Relaxed structures: In6P3As2Sb

In In6P3As2Sb, every In atom was replaced by Al or Ga. Each began in the structure of In6P3As2Sb, and the atoms and the lattice relaxed within its symmetry.

In6P3As2Sb (P-4m2), relaxed in r2SCAN (our DFT code):
{"group": "P-4m2", "cell": {"a": 4.302, "c": 18.222}, "sites": [["As", "2f", 0.5, 0.5, 0.1624], ["In", "2g", 0, 0.5, 0.2462], ["In", "2g", 0, 0.5, 0.5961], ["In", "2g", 0, 0.5, 0.9214], ["P", "1a", 0, 0, 0], ["P", "2e", 0, 0, 0.325], ["Sb", "1c", 0.5, 0.5, 0.5]]}

In6P3As2Sb (P-4m2), relaxed in TM (VASP):
{"group": "P-4m2", "cell": {"a": 4.285, "c": 18.107}, "sites": [["As", "2f", 0.5, 0.5, 0.1626], ["In", "2g", 0, 0.5, 0.2466], ["In", "2g", 0, 0.5, 0.5963], ["In", "2g", 0, 0.5, 0.9214], ["P", "1a", 0, 0, 0], ["P", "2e", 0, 0, 0.3251], ["Sb", "1c", 0.5, 0.5, 0.5]]}

Al6P3As2Sb (P-4m2), relaxed in PBEsol (our DFT code):
{"group": "P-4m2", "cell": {"a": 3.995, "c": 16.94}, "sites": [["Al", "2g", 0, 0.5, 0.2457], ["Al", "2g", 0, 0.5, 0.5978], ["Al", "2g", 0, 0.5, 0.9218], ["As", "2f", 0.5, 0.5, 0.162], ["P", "1a", 0, 0, 0], ["P", "2e", 0, 0, 0.3239], ["Sb", "1c", 0.5, 0.5, 0.5]]}

Al6P3As2Sb (P-4m2), relaxed in TM (VASP):
{"group": "P-4m2", "cell": {"a": 3.982, "c": 16.893}, "sites": [["Al", "2g", 0, 0.5, 0.2456], ["Al", "2g", 0, 0.5, 0.5983], ["Al", "2g", 0, 0.5, 0.922], ["As", "2f", 0.5, 0.5, 0.1618], ["P", "1a", 0, 0, 0], ["P", "2e", 0, 0, 0.3236], ["Sb", "1c", 0.5, 0.5, 0.5]]}

Ga6P3As2Sb (P-4m2), relaxed in PBEsol (our DFT code):
{"group": "P-4m2", "cell": {"a": 3.975, "c": 16.87}, "sites": [["As", "2f", 0.5, 0.5, 0.1624], ["Ga", "2g", 0, 0.5, 0.2465], ["Ga", "2g", 0, 0.5, 0.5969], ["Ga", "2g", 0, 0.5, 0.9217], ["P", "1a", 0, 0, 0], ["P", "2e", 0, 0, 0.3249], ["Sb", "1c", 0.5, 0.5, 0.5]]}

Ga6P3As2Sb (P-4m2), relaxed in TM (VASP):
{"group": "P-4m2", "cell": {"a": 3.965, "c": 16.877}, "sites": [["As", "2f", 0.5, 0.5, 0.1613], ["Ga", "2g", 0, 0.5, 0.2446], ["Ga", "2g", 0, 0.5, 0.5981], ["Ga", "2g", 0, 0.5, 0.9222], ["P", "1a", 0, 0, 0], ["P", "2e", 0, 0, 0.3235], ["Sb", "1c", 0.5, 0.5, 0.5]]}

Ga6P3As2Sb (P-4m2), held on the lattice of In6P3As2Sb, relaxed in r2SCAN (our DFT code):
{"group": "P-4m2", "cell": {"a": 4.302, "c": 18.223}, "sites": [["As", "2f", 0.5, 0.5, 0.1626], ["Ga", "2g", 0, 0.5, 0.2462], ["Ga", "2g", 0, 0.5, 0.5956], ["Ga", "2g", 0, 0.5, 0.9212], ["P", "1a", 0, 0, 0], ["P", "2e", 0, 0, 0.3253], ["Sb", "1c", 0.5, 0.5, 0.5]]}

Ga6P3As2Sb (P-4m2), held on the lattice of In6P3As2Sb, relaxed in PBEsol (our DFT code):
{"group": "P-4m2", "cell": {"a": 4.283, "c": 18.148}, "sites": [["As", "2f", 0.5, 0.5, 0.1626], ["Ga", "2g", 0, 0.5, 0.2464], ["Ga", "2g", 0, 0.5, 0.5958], ["Ga", "2g", 0, 0.5, 0.9213], ["P", "1a", 0, 0, 0], ["P", "2e", 0, 0, 0.3254], ["Sb", "1c", 0.5, 0.5, 0.5]]}
